Relaxed structures from a DFT study of As on F's site in CaF2 (Fm-3m)

They can include metastable forms and reference structures, such as a clean host or a free molecule. Learned potentials proposed many of the starting structures, and made any amorphous part.

A periodic cell (AsCa20F39, charge -1, atomic moments summing to 0.6 μB), relaxed in r2SCAN:
60
Lattice="-2.7192 5.4383 8.1575 8.1575 5.4383 2.7192 -8.1575 5.4383 -2.7192" pbc="T T T"
F -4.053 4.074 -1.333
As -6.973 6.774 -1.291
Ca -2.728 2.722 -0.017
Ca -2.719 8.172 -0.003
Ca -5.287 5.376 0.151
F -1.39 4.28 1.344
F -1.31 6.899 1.29
F 1.341 9.402 1.288
F -1.406 9.637 1.267
F -4.003 4.012 1.434
F 1.34 4.17 1.352
F -3.971 6.821 1.385
F 1.375 6.79 1.376
F 4.074 6.784 1.411
F -4.1 9.494 1.37
F -6.53 6.574 1.727
Ca 2.676 5.399 2.718
Ca -2.732 5.508 2.743
Ca 0.004 8.205 2.673
Ca -2.73 10.881 2.72
Ca -0.256 2.951 2.826
Ca -5.422 8.164 2.76
F -1.38 6.886 3.956
F -9.457 9.386 4.004
F 1.317 4.03 4.129
F 3.912 6.721 4.07
F -4.086 6.808 4.118
F 1.289 6.764 4.061
F 1.399 9.42 4.057
F -6.771 9.537 4.105
F -4.06 9.522 4.091
F -1.351 9.56 4.051
F -4.07 12.22 4.074
F -1.485 4.231 4.183
F -1.293 12.28 4.205
F 6.31 7.189 4.441
Ca 0.04 5.441 5.44
Ca 2.736 8.122 5.422
Ca -2.703 8.17 5.425
Ca 0.029 10.859 5.438
Ca -2.73 13.535 5.424
Ca -5.411 10.86 5.455
F -1.418 6.698 6.515
F 1.418 9.548 6.747
F -4.127 6.745 6.827
F 1.392 6.798 6.776
F -4.057 9.48 6.797
F -1.319 9.479 6.768
F 4.065 9.515 6.783
F -6.575 12.249 6.783
F -3.989 12.184 6.769
F -1.311 12.192 6.832
F 1.366 12.271 6.93
Ca 0.118 8.206 8.086
Ca -2.681 10.884 8.142
Ca 2.699 10.886 8.144
Ca 0.017 13.58 8.194
F 4.006 9.403 9.396
F 1.359 9.546 9.506
Ca 5.42 10.685 10.592

A periodic cell (AsCa20F39, charge -1, atomic moments summing to 0.6 μB), relaxed in r2SCAN:
60
Lattice="-2.7192 5.4383 8.1575 8.1575 5.4383 2.7192 -8.1575 5.4383 -2.7192" pbc="T T T"
As -6.825 6.741 -1.377
Ca -2.673 2.688 -0.004
Ca -2.771 8.109 -0.013
Ca -5.345 5.248 0.13
F -1.386 6.782 1.296
F 1.331 6.773 1.334
F -4.08 9.489 1.347
F -1.374 9.47 1.284
F -3.997 3.97 1.432
F -1.369 4.105 1.386
F 1.366 4.293 1.355
F -4.083 6.754 1.385
F 4.073 6.799 1.402
F 1.499 9.237 1.482
F -6.812 6.843 1.631
Ca -2.72 5.459 2.725
Ca 2.708 5.461 2.721
Ca -0.009 8.145 2.686
Ca -5.434 8.184 2.741
Ca -2.714 10.866 2.677
Ca -0.069 2.883 2.861
F -1.371 6.831 3.954
F -1.369 9.546 4.03
F 1.365 4.134 4.127
F -4.086 6.802 4.061
F 1.337 6.804 4.079
F 4.032 6.769 4.093
F 6.659 6.769 4.052
F -9.542 9.426 4.074
F -6.81 9.542 4.096
F -4.085 9.54 4.066
F 1.351 9.474 4.141
F -4.093 12.215 4.07
F -1.403 12.269 4.066
F -1.431 4.164 4.168
Ca 2.727 8.122 5.44
Ca -2.733 8.178 5.381
Ca -5.45 10.868 5.445
Ca -0.022 10.898 5.409
Ca -2.745 13.548 5.423
Ca 0.008 5.459 5.458
F -1.473 6.724 6.48
F -4.141 6.78 6.727
F -1.354 9.522 6.729
F 1.416 9.6 6.728
F 1.355 6.843 6.787
F -6.712 9.485 6.82
F -4.055 9.493 6.788
F 4.076 9.511 6.783
F -6.684 12.228 6.776
F -4.047 12.196 6.77
F -1.354 12.214 6.774
F 1.372 12.267 6.89
Ca 0.079 8.332 8.063
Ca -2.72 10.871 8.139
Ca 2.7 10.895 8.125
Ca 0.008 13.573 8.171
F 3.969 9.399 9.402
F 1.368 9.563 9.509
Ca 5.293 10.742 10.65

A periodic cell (AsCa20F39, charge +1, atomic moments summing to 0.6 μB), relaxed in r2SCAN:
60
Lattice="-2.7192 5.4383 8.1575 8.1575 5.4383 2.7192 -8.1575 5.4383 -2.7192" pbc="T T T"
As -6.666 6.782 -1.371
F -4.47 6.772 -1.352
F -3.975 4.027 -1.315
Ca -2.549 2.66 -0.027
Ca -2.785 8.106 0.001
Ca -5.293 5.082 0.191
F -0.699 1.369 1.307
F 1.401 4.282 1.335
F -4.07 6.677 1.343
F -1.362 6.802 1.345
F 1.378 9.29 1.334
F -4.071 9.46 1.349
F -1.396 9.498 1.303
F -3.914 3.903 1.438
F -1.325 4.088 1.373
F -6.774 6.831 1.374
F 1.406 6.786 1.352
Ca -2.675 5.45 2.747
Ca 2.799 5.467 2.706
Ca -5.407 8.143 2.721
Ca 0.031 8.102 2.705
Ca -2.679 10.782 2.744
Ca -0.008 3.025 2.891
F -9.45 9.43 4.007
F -1.306 9.509 4.039
F -1.35 12.299 3.961
F 4.33 6.729 4.058
F -4.032 6.801 4.065
F -1.296 6.804 4.076
F 1.473 6.79 4.096
F 1.379 9.423 4.112
F -6.774 9.519 4.099
F -4.053 9.486 4.074
F -4.047 12.153 4.069
F -1.377 4.183 4.172
F 1.43 4.163 4.153
Ca 0.014 10.935 5.341
Ca -2.677 8.149 5.42
Ca -5.429 10.813 5.42
Ca -2.724 13.53 5.386
Ca 0.062 5.495 5.497
Ca 2.82 8.086 5.452
F 1.5 9.648 6.643
F -1.345 9.61 6.692
F -1.378 12.232 6.742
F -4.004 6.682 6.795
F -1.314 6.832 6.755
F -4.014 9.476 6.787
F 4.127 9.492 6.784
F -4.21 12.181 6.792
F 1.378 12.246 6.779
F 1.424 6.87 6.856
Ca 0.125 8.491 7.924
Ca -2.761 15.974 7.966
Ca -2.712 10.915 8.141
Ca 2.779 10.895 8.107
Ca 0.043 13.537 8.145
F 4.02 9.355 9.419
F 1.42 9.527 9.47
F 1.449 12.235 9.507

A periodic cell (AsCa20F39, charge +3, atomic moments summing to 0.6 μB), relaxed in r2SCAN:
60
Lattice="-2.7192 5.4383 8.1575 8.1575 5.4383 2.7192 -8.1575 5.4383 -2.7192" pbc="T T T"
F -4.264 6.825 -1.398
As -5.614 7.824 -0.145
Ca -2.623 2.671 -0.049
Ca -5.357 4.965 0.022
Ca -2.593 8.241 0.04
F -4.311 6.785 1.16
F -6.86 6.876 1.201
F 1.319 3.5 1.328
F 3.941 4.004 1.337
F 1.341 9.55 1.316
F -3.971 4.006 1.396
F -1.369 4.16 1.353
F 1.334 6.671 1.373
F -1.45 6.825 1.392
F -4.054 9.507 1.405
F -1.324 9.534 1.366
Ca -0.025 8.115 2.746
Ca -2.684 10.861 2.749
Ca -0.395 2.835 2.827
Ca -2.74 5.469 2.764
Ca 2.798 5.565 2.778
Ca -5.444 8.27 2.887
F 1.324 4.025 3.954
F -4.087 6.845 3.997
F -1.354 6.809 4.14
F 1.395 6.775 4.095
F 4.202 6.794 4.072
F 6.995 6.793 4.057
F -9.549 9.493 4.071
F -4.059 9.54 4.112
F -1.343 9.511 4.079
F 1.351 9.47 4.092
F -6.84 9.556 4.073
F -4.068 12.22 4.086
F -1.417 12.247 4.123
F -1.466 4.164 4.168
Ca 2.798 8.118 5.444
Ca -2.713 8.172 5.441
Ca -5.411 10.857 5.415
Ca -0.052 10.898 5.415
Ca -0.027 5.454 5.467
Ca -2.797 13.593 5.471
F -4.058 6.777 6.732
F -6.737 9.433 6.743
F 1.431 9.609 6.683
F 1.327 12.272 6.711
F 1.417 6.788 6.762
F -4.062 9.519 6.794
F 4.067 9.531 6.797
F -1.369 9.576 6.792
F -1.422 12.237 6.799
F -4.195 12.251 6.824
F -1.348 6.791 6.954
Ca 0.119 8.26 7.779
Ca -2.792 10.915 8.11
Ca 2.721 10.927 8.086
Ca -0.038 13.549 8.111
F 3.983 9.534 9.485
F 1.366 12.209 9.485
Ca 5.371 10.795 10.769

A periodic cell (AsCa20F39, charge +6), relaxed in r2SCAN:
60
Lattice="-2.7192 5.4383 8.1575 8.1575 5.4383 2.7192 -8.1575 5.4383 -2.7192" pbc="T T T"
F -4.176 6.776 -1.29
Ca -3.047 2.8 -0.097
As 0.053 2.655 0.033
Ca -5.328 5.364 0.088
Ca -2.81 8.151 0.107
F -1.047 3.645 1.109
F 1.236 3.272 1.23
F -6.744 6.792 1.184
F -0.431 1.422 1.262
F 1.449 6.674 1.344
F -3.913 4.122 1.391
F 4.024 4.149 1.424
F -4.074 9.54 1.431
F 1.464 9.467 1.379
F -1.371 6.732 1.477
F -4.093 6.806 1.45
F -1.385 9.471 1.474
Ca -5.443 8.181 2.704
Ca 2.872 5.537 2.818
Ca 0.095 8.123 2.801
Ca -2.788 10.823 2.808
Ca -2.829 5.544 2.857
Ca -0.052 2.777 3.18
F 1.429 4.141 3.967
F -1.45 4.169 4.031
F -9.499 9.482 3.957
F -6.806 9.518 4.002
F -1.439 12.225 4.013
F 1.472 6.807 4.071
F 4.324 6.822 4.083
F 1.446 9.516 4.06
F -4.147 9.568 4.15
F -4.153 12.239 4.052
F -4.139 6.825 4.229
F -1.294 9.56 4.151
F -1.311 6.816 4.25
Ca -2.736 8.241 5.08
Ca 0.107 5.393 5.349
Ca -5.544 10.944 5.33
Ca 0.107 10.949 5.295
Ca 2.766 8.175 5.398
Ca -2.833 13.591 5.357
F 1.285 6.796 6.71
F -6.757 9.57 6.698
F 1.28 9.569 6.697
F -1.368 12.158 6.686
F 1.358 12.244 6.683
F 4.001 9.536 6.786
F -4.208 12.246 6.78
F -3.787 9.303 7.047
F -3.675 7.038 7.139
F -1.566 9.041 7.09
F -1.428 6.838 7.788
Ca 2.616 10.837 8.046
Ca 0.06 13.562 8.043
Ca 0.489 8.193 8.149
Ca -2.772 11.301 8.119
Ca -2.728 15.729 8.153
F 1.468 12.246 9.433
F 3.95 9.523 9.478

A periodic cell (AsCa20F39, charge +6), relaxed in r2SCAN:
60
Lattice="-2.7192 5.4383 8.1575 8.1575 5.4383 2.7192 -8.1575 5.4383 -2.7192" pbc="T T T"
F -5.158 6.607 -1.452
As -5.773 7.766 -0.303
Ca -2.561 2.73 -0.111
Ca -5.384 4.692 0.029
Ca -2.476 8.374 0.21
F -6.92 6.588 0.286
F -6.464 8.921 0.815
F -4.625 7.142 0.853
F 1.224 2.88 1.245
F -1.27 4.2 1.328
F 1.338 9.365 1.33
F 1.335 6.554 1.444
F -4.063 9.625 1.391
F -3.878 4.181 1.456
F -1.49 6.874 1.466
F -1.245 9.593 1.488
F 3.509 3.491 1.741
Ca -0.62 2.757 2.768
Ca -0.006 8.085 2.837
Ca -2.642 10.9 2.8
Ca -2.561 5.453 2.872
Ca 2.901 5.793 2.853
Ca -5.3 8.395 2.965
F -3.967 6.915 3.856
F 6.886 6.773 4.001
F -6.799 9.601 3.991
F 4.245 6.986 4.104
F -9.574 9.53 4.124
F -1.297 9.528 4.147
F -3.971 9.606 4.146
F -3.987 12.26 4.137
F -1.25 4.159 4.24
F 1.435 6.665 4.235
F -1.307 6.831 4.236
F 1.369 9.426 4.24
F -1.348 12.235 4.202
Ca -5.342 10.859 5.401
Ca -2.674 8.237 5.464
Ca -0.082 10.889 5.503
Ca -0.072 5.532 5.622
Ca 2.893 8.179 5.558
Ca -2.8 13.636 5.557
F 1.39 12.348 6.485
F -4.002 6.849 6.692
F -6.71 9.425 6.682
F -4.038 9.598 6.787
F 4.211 9.578 6.847
F 1.502 9.697 6.848
F -1.45 12.279 6.827
F 1.486 6.833 6.894
F -1.403 9.655 6.902
F -4.4 12.35 6.872
F -1.372 6.828 6.979
Ca 0.092 8.291 7.603
Ca 2.891 11.089 7.966
Ca -0.014 13.537 8.045
Ca -2.872 11.059 8.095
F 1.412 12.124 9.393
F 3.842 9.633 9.523
Ca 5.365 10.815 10.794

A periodic cell (AsCa20F39, charge +4), relaxed in HSE06:
60
Lattice="-2.7192 5.4383 8.1575 8.1575 5.4383 2.7192 -8.1575 5.4383 -2.7192" pbc="T T T"
F -5.942 8.082 -0.499
As -5.524 6.318 -0.29
Ca -2.355 2.708 0.031
Ca -2.685 8.307 -0.031
Ca -0.096 10.685 0.018
F -4.334 6.832 1.066
F -6.879 6.742 1.221
F 1.15 9.06 1.229
F -3.907 4.029 1.313
F -1.049 4.121 1.317
F 1.484 6.379 1.269
F -1.519 6.839 1.388
F 4.128 7.074 1.377
F -4.074 9.517 1.367
F -1.461 9.556 1.414
Ca -2.761 5.442 2.723
Ca -5.477 8.264 2.689
Ca 2.768 8.53 2.656
Ca -2.778 10.964 2.734
Ca 2.815 5.375 2.773
Ca -0.305 8.156 2.808
Ca -0.17 2.775 2.869
F -4.094 6.906 3.914
F 1.446 6.927 3.912
F -6.818 9.59 3.935
F -1.446 4.157 4.038
F 1.288 4.165 3.976
F 4.085 6.907 3.99
F -4.162 9.609 4.024
F -9.548 9.703 3.969
F 6.968 6.783 4.121
F 1.306 9.461 4.059
F -1.451 9.604 4.121
F -4.17 12.297 4.062
F -1.448 12.298 4.091
F -1.411 6.868 4.332
Ca 0.036 5.453 5.316
Ca -2.872 8.324 5.342
Ca -5.503 10.9 5.357
Ca -0.055 10.894 5.394
Ca -2.813 13.675 5.402
Ca 2.688 8.233 5.613
F -9.22 11.946 5.981
F -6.987 9.668 6.608
F 1.167 6.895 6.727
F -4.184 9.611 6.737
F 1.351 9.665 6.748
F -1.44 12.285 6.7
F 1.343 12.296 6.666
F -3.833 6.825 6.764
F 4.025 9.621 6.788
F -6.803 12.314 6.785
F -4.194 12.345 6.758
F -1.471 9.411 6.941
Ca -0.034 13.641 7.82
Ca -2.843 11.051 8.023
Ca 0.129 8.367 8.051
Ca 2.736 11.04 8.105
F 1.348 9.685 9.432
F 4.002 9.582 9.48

A periodic cell (AsCa20F39, charge +3, net moment 1 μB), relaxed in HSE06:
60
Lattice="-2.7192 5.4383 8.1575 8.1575 5.4383 2.7192 -8.1575 5.4383 -2.7192" pbc="T T T"
Ca -2.454 2.708 -0.064
As -5.472 6.322 -0.12
Ca -2.628 8.239 -0.045
Ca -0.075 10.746 0.03
F 1.337 1.398 0.868
F -4.192 6.737 1.21
F -1.331 4.109 1.308
F 1.358 4.118 1.314
F -6.837 6.733 1.281
F 1.257 9.389 1.279
F -4.079 9.475 1.332
F -4.035 3.968 1.406
F -1.457 6.792 1.41
F 1.445 6.875 1.384
F -1.426 9.524 1.366
Ca -0.081 2.774 2.654
Ca 2.747 5.323 2.682
Ca -2.752 5.365 2.723
Ca -5.446 8.237 2.731
Ca 2.719 8.521 2.683
Ca -2.784 10.959 2.679
Ca -0.264 8.133 2.759
F 1.361 4.015 4.005
F -1.356 4.098 4.009
F 1.419 6.824 3.981
F -4.081 6.853 3.952
F 4.011 6.871 3.973
F -6.792 9.577 3.983
F -4.142 9.587 4.026
F -1.461 9.58 4.022
F -9.505 9.721 3.985
F -1.379 12.281 4.035
F 6.815 6.781 4.052
F 1.258 9.369 4.12
F -4.159 12.256 4.086
F -1.379 6.822 4.297
Ca 0.092 5.396 5.281
Ca -2.825 8.286 5.303
Ca -0.058 10.842 5.385
Ca -5.45 10.867 5.424
Ca -2.732 13.617 5.4
Ca 2.657 8.175 5.659
F -3.832 6.817 6.738
F -6.755 9.433 6.69
F -1.368 9.363 6.725
F -4.05 9.578 6.748
F -1.381 12.233 6.745
F 1.353 12.283 6.696
F 1.103 6.859 6.783
F 4.061 9.549 6.83
F 1.365 9.631 6.814
F -6.748 12.267 6.766
F -4.085 12.273 6.8
Ca -0.017 13.631 7.866
Ca 0.053 8.374 8.138
Ca -2.718 10.935 8.142
Ca 2.754 10.97 8.127
F 4.083 9.542 9.493
F 1.417 9.556 9.492
F 1.384 12.331 9.521

A periodic cell (AsCa20F39, charge +2), relaxed in HSE06:
60
Lattice="-2.7192 5.4383 8.1575 8.1575 5.4383 2.7192 -8.1575 5.4383 -2.7192" pbc="T T T"
As -5.645 6.313 -0.186
Ca -2.449 2.692 0.029
Ca -0.006 5.487 0.019
Ca -2.697 8.232 -0.047
F -4.392 6.977 1.071
F 1.272 9.516 1.235
F -1.411 9.546 1.335
F -1.319 4.12 1.396
F 1.342 4.107 1.351
F 4.084 4.095 1.365
F -6.856 6.75 1.386
F -1.55 6.807 1.398
F 3.968 6.85 1.399
F 1.331 6.948 1.428
F -4.072 9.561 1.392
F -3.982 3.97 1.496
Ca 2.727 5.378 2.733
Ca -0.27 8.134 2.732
Ca 2.719 8.8 2.725
Ca -2.721 10.918 2.719
Ca -0.024 2.836 2.797
Ca -2.74 5.38 2.779
Ca -5.444 8.26 2.778
F -4.076 6.824 3.959
F 1.474 6.862 4.044
F 4.14 6.879 4.019
F -9.523 9.516 4
F -1.37 4.12 4.095
F 1.35 4.107 4.109
F 7.09 6.813 4.054
F -4.088 9.526 4.109
F -1.45 9.539 4.066
F -6.809 9.569 4.058
F -4.074 12.213 4.101
F -1.365 12.272 4.055
F -1.367 6.798 4.18
F 1.194 9.355 4.182
Ca -0.054 10.835 5.432
Ca -2.728 13.583 5.427
Ca 0.012 5.493 5.472
Ca -2.726 8.179 5.457
Ca -5.396 10.833 5.466
Ca 2.711 8.138 5.681
F -4.088 6.78 6.732
F -6.645 9.344 6.699
F 1.362 12.254 6.745
F -3.998 9.534 6.836
F -1.354 9.52 6.796
F 1.352 9.566 6.839
F -6.773 12.182 6.766
F -1.382 12.214 6.784
F -4.088 12.259 6.826
F 1.337 6.816 6.853
F 4.06 9.533 6.869
F -1.371 6.809 7.027
Ca -0.004 13.575 7.925
Ca 0.009 8.267 8.144
Ca 2.686 10.932 8.136
F 4.049 9.517 9.483
Ca 5.38 10.774 10.763

A periodic cell (AsCa20F39, charge +1, net moment 1 μB), relaxed in HSE06:
60
Lattice="-2.7192 5.4383 8.1575 8.1575 5.4383 2.7192 -8.1575 5.4383 -2.7192" pbc="T T T"
As -5.776 7.363 -0.316
Ca -2.619 2.603 -0.03
Ca -2.742 8.191 0.017
Ca -5.27 4.802 0.104
F 1.243 4.134 1.228
F -1.433 4.164 1.342
F 1.346 6.809 1.342
F -6.998 6.99 1.35
F -1.341 9.535 1.347
F 1.389 9.489 1.345
F -4.099 6.499 1.39
F -1.409 6.84 1.39
F -4.035 9.485 1.407
F -3.948 3.799 1.478
Ca 2.703 5.386 2.688
Ca -0.033 8.125 2.719
Ca -5.438 8.203 2.714
Ca -2.702 10.864 2.713
Ca -0.263 2.941 2.773
Ca -2.74 5.454 2.791
F 4.142 6.686 4.035
F -1.36 9.534 4.04
F 1.258 4.175 4.08
F -4.088 6.846 4.067
F -1.354 6.821 4.147
F 1.387 6.812 4.06
F 6.984 6.831 4.068
F -9.518 9.526 4.087
F -6.797 9.534 4.066
F -4.076 9.524 4.078
F 1.327 9.47 4.118
F -4.092 12.21 4.087
F -1.45 12.303 4.054
F -1.456 4.158 4.166
Ca -2.733 8.179 5.428
Ca -5.415 10.846 5.401
Ca -0.059 10.93 5.378
Ca -0.009 5.477 5.485
Ca 2.743 8.062 5.477
Ca -2.787 13.607 5.471
F -6.681 9.415 6.744
F -1.38 9.598 6.692
F 1.386 9.6 6.687
F -6.835 12.331 6.655
F 1.346 12.252 6.731
F -4.038 6.752 6.769
F 1.345 6.827 6.78
F -4.056 9.501 6.798
F 4.041 9.513 6.83
F -4.165 12.241 6.804
F -1.402 12.26 6.77
F -1.363 6.85 6.953
Ca 0.035 8.375 7.908
Ca -2.782 10.938 8.131
Ca 2.725 10.91 8.12
Ca 0.001 13.547 8.094
Ca -2.717 16.249 8.136
F 1.368 9.57 9.415
F 4.058 9.512 9.542
F 1.357 12.231 9.488

A periodic cell (AsCa20F39), relaxed in HSE06:
60
Lattice="-2.7192 5.4383 8.1575 8.1575 5.4383 2.7192 -8.1575 5.4383 -2.7192" pbc="T T T"
As -5.836 7.14 -0.442
Ca -2.605 2.617 -0.008
Ca -2.829 8.144 0.007
Ca 0.052 10.848 0.041
Ca -5.296 4.681 0.135
F 1.246 4.29 1.216
F -1.408 4.155 1.331
F 1.377 6.851 1.323
F -1.342 6.83 1.365
F -7.106 6.974 1.373
F 1.373 9.418 1.351
F -4.066 9.52 1.371
F -1.36 9.537 1.355
F -3.919 3.83 1.547
F -3.918 6.663 1.566
Ca -5.433 8.132 2.614
Ca -0.15 2.933 2.724
Ca 2.692 5.396 2.674
Ca -0.046 8.12 2.701
Ca -2.72 10.868 2.702
Ca -2.696 5.437 2.826
F 4.115 6.724 4.04
F 1.385 6.824 4.029
F -4.09 9.506 4.048
F -1.378 9.526 4.035
F 1.29 4.191 4.085
F -4.086 6.818 4.15
F -1.35 6.815 4.128
F 6.926 6.827 4.086
F -9.51 9.544 4.099
F -6.798 9.51 4.051
F -4.121 12.206 4.086
F -1.504 12.29 4.054
F -1.409 4.123 4.161
F 1.291 9.439 4.167
Ca -2.739 8.176 5.426
Ca -5.441 10.847 5.379
Ca -0.073 10.93 5.377
Ca -0.007 5.471 5.471
Ca 2.72 8.067 5.508
Ca -2.783 13.613 5.475
F -6.787 12.395 6.483
F 1.322 6.81 6.709
F -6.673 9.422 6.749
F -1.403 9.61 6.687
F 1.378 9.588 6.733
F 1.357 12.232 6.739
F -4.031 6.76 6.82
F -4.065 9.505 6.782
F -4.161 12.238 6.786
F -1.392 12.279 6.762
F -1.372 6.862 6.886
F 4.049 9.507 6.859
Ca -0.026 8.392 7.986
Ca -2.784 10.969 8.112
Ca 0.02 13.547 8.083
Ca 2.734 10.901 8.157
F 1.375 9.615 9.448
F 1.38 12.261 9.497
F 4.075 9.513 9.569

A periodic cell (AsCa20F39, charge -1, net moment 1 μB), relaxed in HSE06:
60
Lattice="-2.7192 5.4383 8.1575 8.1575 5.4383 2.7192 -8.1575 5.4383 -2.7192" pbc="T T T"
F -3.535 6.329 -0.995
As -6.593 6.917 -0.971
Ca -2.638 2.625 -0.026
Ca -5.066 5.08 0.042
Ca -2.729 8.115 -0.005
F 1.452 4.275 1.167
F -1.386 6.828 1.344
F -4.107 9.441 1.311
F -1.356 9.508 1.327
F -1.344 4.157 1.373
F 4.127 6.668 1.408
F 1.362 6.849 1.369
F 1.453 9.44 1.351
F -3.892 3.88 1.476
F -4.213 6.672 1.527
F -7.542 7.542 2.096
Ca 2.712 5.412 2.654
Ca -5.52 8.169 2.68
Ca 0.038 8.219 2.694
Ca -2.775 10.841 2.667
Ca -2.723 5.502 2.756
Ca -0.32 2.875 2.925
F 1.292 4.33 3.975
F -1.335 6.868 4.002
F -4.072 9.481 4.028
F -6.771 9.577 4.049
F -1.328 9.551 4.01
F -1.615 12.222 4.046
F 3.983 6.717 4.073
F -4.036 6.801 4.123
F 6.618 6.762 4.076
F 1.327 6.943 4.127
F -9.497 9.542 4.11
F 1.458 9.633 4.092
F -4.152 12.209 4.063
F -1.496 4.249 4.216
Ca -2.707 8.175 5.38
Ca -5.365 10.824 5.416
Ca -0.018 10.961 5.36
Ca 0.022 5.505 5.462
Ca 2.735 8.136 5.467
Ca -2.713 13.619 5.478
F -1.352 6.865 6.642
F -1.385 9.608 6.642
F -6.679 9.253 6.711
F 1.389 9.601 6.686
F -3.907 12.265 6.748
F -4.03 6.774 6.783
F -4.031 9.491 6.793
F 4.064 9.499 6.824
F -1.302 12.244 6.808
F 1.377 6.84 6.889
F 1.489 12.21 6.947
Ca -0.009 8.343 7.915
Ca -2.713 5.44 8.147
Ca -2.722 10.918 8.137
Ca 0.033 13.554 8.092
Ca 2.764 10.846 8.169
F 1.431 9.379 9.422
F 4.09 9.503 9.538

A periodic cell (AsCa20F39, charge -2), relaxed in HSE06:
60
Lattice="-2.7192 5.4383 8.1575 8.1575 5.4383 2.7192 -8.1575 5.4383 -2.7192" pbc="T T T"
Ca -8.029 5.531 -2.556
As -6.339 7.206 -0.69
F -3.201 5.888 -0.575
Ca -2.657 2.626 -0.034
Ca -5.158 5.006 0.005
Ca -2.834 8.028 -0.005
F 1.739 4.673 0.74
F -1.36 6.848 1.342
F 1.439 9.437 1.325
F -4.138 9.477 1.268
F -1.387 9.518 1.319
F -1.283 4.152 1.363
F -3.904 3.875 1.489
F 1.363 6.942 1.453
F -4.183 6.729 1.659
F -7.908 7.807 2.344
Ca -5.694 8.199 2.446
Ca 2.714 5.361 2.571
Ca -2.826 10.793 2.645
Ca -2.712 5.497 2.721
Ca 0.022 8.23 2.699
Ca -0.396 2.804 2.939
F 1.211 4.421 3.921
F 3.993 6.727 3.981
F -1.311 6.873 4.015
F -4.118 9.374 3.991
F -6.756 9.6 4.018
F -1.354 9.557 3.954
F -4.227 12.074 3.965
F 6.659 6.799 4.127
F -9.449 9.576 4.147
F 1.416 9.605 4.096
F -1.699 12.165 4.063
F -1.527 4.284 4.2
F -3.928 6.634 4.237
F 1.301 6.968 4.207
Ca -0.029 10.993 5.333
Ca -2.725 8.139 5.357
Ca -5.394 10.786 5.44
Ca 0.001 5.513 5.482
Ca 2.725 8.11 5.486
Ca -2.65 13.683 5.527
F -1.406 9.582 6.491
F -3.98 12.331 6.626
F -1.366 6.859 6.724
F -6.728 9.177 6.65
F 1.384 9.595 6.659
F 4.063 9.382 6.842
F -4.028 9.466 6.761
F -1.376 12.218 6.846
F 1.557 12.174 6.815
F -4.012 6.792 6.872
F 1.36 6.836 6.987
Ca -0.048 8.381 7.916
Ca 0.046 13.493 8.029
Ca -2.812 10.954 8.079
Ca 2.823 10.814 8.173
F 1.574 9.328 9.353
F 1.422 12.07 9.483
F 4.2 9.559 9.578

A periodic cell (AsCa20F39, charge +6), relaxed in HSE06:
60
Lattice="-2.7192 5.4383 8.1575 8.1575 5.4383 2.7192 -8.1575 5.4383 -2.7192" pbc="T T T"
F -4.149 4.094 -1.35
F -6.799 5.082 -1.363
As -6.799 6.802 -1.363
F -5.067 6.805 -1.338
Ca -2.646 2.749 -0.152
Ca -0.173 5.589 -0.049
Ca -2.793 8.187 0.146
Ca -5.072 5.045 0.376
F -6.824 6.798 0.369
F -0.373 1.367 1.33
F 3.922 4.111 1.341
F -1.29 9.533 1.343
F 1.359 3.083 1.356
F -1.204 4.113 1.373
F -4.18 6.769 1.353
F 1.359 6.801 1.356
F -4.079 9.551 1.375
F -3.762 3.898 1.522
F -1.434 6.837 1.503
Ca -5.375 8.261 2.731
Ca 2.892 5.589 2.762
Ca -2.734 10.778 2.78
Ca -2.728 5.535 2.884
Ca -0.047 8.012 2.889
Ca -0.38 3.119 3.083
F 1.374 9.491 3.918
F 1.347 4.069 4.006
F 4.457 6.76 3.996
F -1.356 12.271 3.975
F 1.506 6.766 4.15
F -4.079 6.889 4.075
F -6.779 9.488 4.076
F -4.079 9.52 4.076
F -1.379 9.489 4.075
F -4.079 12.15 4.075
F -9.532 9.49 4.233
F -1.526 4.266 4.393
F -1.28 6.842 4.454
Ca 2.888 8.066 5.444
Ca -2.783 8.261 5.42
Ca -5.423 10.778 5.372
Ca -0.149 10.852 5.361
Ca -2.888 13.505 5.426
Ca 0.149 5.414 5.509
F 1.28 12.28 6.416
F 1.526 9.704 6.477
F -1.507 12.204 6.72
F -3.979 6.768 6.798
F 4.079 9.52 6.795
F -4.078 9.551 6.776
F 1.356 6.833 6.896
F -1.347 9.507 6.864
F -4.457 12.198 6.874
F -1.335 6.797 7.781
Ca 0.379 8.557 7.787
Ca 2.728 10.974 7.986
Ca 0.047 13.45 7.981
F 3.761 9.336 9.347
F 1.434 12.275 9.367
Ca 5.071 10.483 10.494

A periodic cell (AsCa20F39, charge +5, net moment 1 μB), relaxed in HSE06:
60
Lattice="-2.7192 5.4383 8.1575 8.1575 5.4383 2.7192 -8.1575 5.4383 -2.7192" pbc="T T T"
F -5.053 6.736 -1.37
As -5.613 7.957 -0.152
Ca -2.579 2.72 -0.091
Ca -5.38 4.834 0.033
Ca -2.476 8.322 0.174
F -6.825 6.722 0.393
F -4.417 6.953 1.034
F 1.326 3.014 1.339
F -1.286 4.18 1.335
F 1.35 9.43 1.341
F -3.921 4.095 1.422
F 1.334 6.592 1.412
F -1.459 6.856 1.446
F -4.095 9.55 1.363
F -1.278 9.578 1.453
F 3.69 3.727 1.559
Ca -0.533 2.765 2.767
Ca -2.623 5.448 2.822
Ca 2.862 5.766 2.823
Ca -0.017 8.105 2.82
Ca -2.647 10.888 2.782
Ca -5.334 8.322 2.965
F 1.522 3.722 3.709
F -4.012 6.868 3.934
F 6.914 6.785 4.014
F -6.806 9.575 3.988
F 4.228 6.903 4.095
F -9.579 9.519 4.104
F -1.32 9.515 4.141
F -4 9.573 4.117
F -4.003 12.24 4.115
F -1.328 4.149 4.193
F 1.42 6.708 4.192
F -1.324 6.815 4.194
F 1.371 9.459 4.192
F -1.338 12.228 4.165
Ca -5.362 10.845 5.384
Ca -2.687 8.201 5.46
Ca 2.856 8.16 5.535
Ca -0.088 10.871 5.494
Ca -2.795 13.623 5.508
Ca -0.07 5.496 5.562
F 1.357 12.314 6.53
F -4.035 6.821 6.704
F -6.731 9.45 6.704
F -4.052 9.568 6.772
F 1.457 9.649 6.824
F 4.158 9.56 6.825
F -1.471 12.266 6.821
F -1.367 6.799 6.943
F 1.46 6.808 6.866
F -1.394 9.617 6.885
F -4.372 12.307 6.851
Ca 0.082 8.248 7.662
Ca 2.832 11.012 8.007
Ca -2.866 11.008 8.091
Ca -0.04 13.549 8.051
F 1.393 12.161 9.409
F 3.906 9.592 9.523
Ca 5.372 10.817 10.798
